Relaxed structures: BeSe

Shear strain was applied to BeSe between [001] and [110]. The strain is the decrease of the right angle between them, in hundredths of a radian. Only the atoms relaxed in the strained cells.

BeSe (F-43m), relaxed in WC (GPAW):
{"group": "F-43m", "cell": {"a": 5.143}, "sites": [["Be", "4a", 0, 0, 0], ["Se", "4d", 0.25, 0.25, 0.75]]}

BeSe (F-43m), +1.12% shear strain between [001] and [110], relaxed in r2SCAN (VASP):
{"group": "Cm", "cell": {"a": 6.295, "b": 3.654, "c": 3.654, "beta": 124.84}, "sites": [["Be", "2a", 0, 0, 0.9992], ["Se", "2a", 0.25, 0.5, 0.2508]]}

BeSe (F-43m), +1.12% shear strain between [001] and [110], relaxed in PBEsol (Quantum ESPRESSO):
{"group": "Cm", "cell": {"a": 6.249, "b": 3.627, "c": 3.627, "beta": 124.84}, "sites": [["Be", "2a", 0, 0, 0.9991], ["Se", "2a", 0.25, 0.5, 0.2509]]}

BeSe (F-43m), +1.12% shear strain between [001] and [110], relaxed in WC (GPAW):
{"group": "Cm", "cell": {"a": 6.266, "b": 3.637, "c": 3.637, "beta": 124.84}, "sites": [["Be", "2a", 0, 0, 0.9991], ["Se", "2a", 0.25, 0.5, 0.2509]]}

BeSe (F-43m), +1.12% shear strain between [001] and [110], relaxed in r2SCAN-L (VASP):
{"group": "Cm", "cell": {"a": 6.29, "b": 3.651, "c": 3.651, "beta": 124.84}, "sites": [["Be", "2a", 0, 0, 0.9992], ["Se", "2a", 0.25, 0.5, 0.2508]]}

BeSe (F-43m), +2.25% shear strain between [001] and [110], relaxed in r2SCAN (VASP):
{"group": "Cm", "cell": {"a": 6.261, "b": 3.654, "c": 3.654, "beta": 124.4}, "sites": [["Be", "2a", 0.0001, 0, 0.9984], ["Se", "2a", 0.2499, 0.5, 0.2516]]}

BeSe (F-43m), +2.25% shear strain between [001] and [110], relaxed in PBEsol (VASP):
{"group": "Cm", "cell": {"a": 6.222, "b": 3.631, "c": 3.631, "beta": 124.4}, "sites": [["Be", "2a", 0.4999, 0.5, 0.0019], ["Se", "2a", 0.2501, 0, 0.7481]]}

BeSe (F-43m), +2.25% shear strain between [001] and [110], relaxed in WC (GPAW):
{"group": "Cm", "cell": {"a": 6.233, "b": 3.637, "c": 3.637, "beta": 124.4}, "sites": [["Be", "2a", 0.0001, 0, 0.9981], ["Se", "2a", 0.2499, 0.5, 0.2519]]}

BeSe (F-43m), +2.25% shear strain between [001] and [110], relaxed in r2SCAN-L (VASP):
{"group": "Cm", "cell": {"a": 6.256, "b": 3.651, "c": 3.651, "beta": 124.4}, "sites": [["Be", "2a", 0.0001, 0, 0.9985], ["Se", "2a", 0.2499, 0.5, 0.2515]]}

BeSe (F-43m), +3.38% shear strain between [001] and [110], relaxed in r2SCAN (VASP):
{"group": "Cm", "cell": {"a": 6.228, "b": 3.654, "c": 3.654, "beta": 123.97}, "sites": [["Be", "2a", 0.0001, 0, 0.9977], ["Se", "2a", 0.2499, 0.5, 0.2523]]}

BeSe (F-43m), +3.38% shear strain between [001] and [110], relaxed in PBEsol (Quantum ESPRESSO):
{"group": "Cm", "cell": {"a": 6.182, "b": 3.627, "c": 3.627, "beta": 123.97}, "sites": [["Be", "2a", 0.0001, 0, 0.9972], ["Se", "2a", 0.2499, 0.5, 0.2528]]}

BeSe (F-43m), +3.38% shear strain between [001] and [110], relaxed in WC (GPAW):
{"group": "Cm", "cell": {"a": 6.199, "b": 3.637, "c": 3.637, "beta": 123.97}, "sites": [["Be", "2a", 0.0001, 0, 0.9973], ["Se", "2a", 0.2499, 0.5, 0.2527]]}

BeSe (F-43m), +3.38% shear strain between [001] and [110], relaxed in r2SCAN-L (VASP):
{"group": "Cm", "cell": {"a": 6.223, "b": 3.651, "c": 3.651, "beta": 123.97}, "sites": [["Be", "2a", 0.0001, 0, 0.9977], ["Se", "2a", 0.2499, 0.5, 0.2523]]}
